Relaxed structures: ScN

In ScN, a fraction x of the Sc atoms was replaced by Al. Every composition used one cell of 8 atoms with 4 of these sites, and the atoms and the lattice relaxed.

Sc3AlN4 (Pm-3m), relaxed in PBE (Quantum ESPRESSO):
{"group": "Pm-3m", "cell": {"a": 4.43}, "sites": [["Al", "1a", 0, 0, 0], ["N", "1b", 0.5, 0.5, 0.5], ["N", "3d", 0, 0, 0.5], ["Sc", "3c", 0, 0.5, 0.5]]}

ScAlN2 (P4/mmm), relaxed in PBE (Quantum ESPRESSO):
{"group": "P4/mmm", "cell": {"a": 3.061, "c": 4.348}, "sites": [["Al", "1a", 0, 0, 0], ["N", "1b", 0, 0, 0.5], ["N", "1c", 0.5, 0.5, 0], ["Sc", "1d", 0.5, 0.5, 0.5]]}
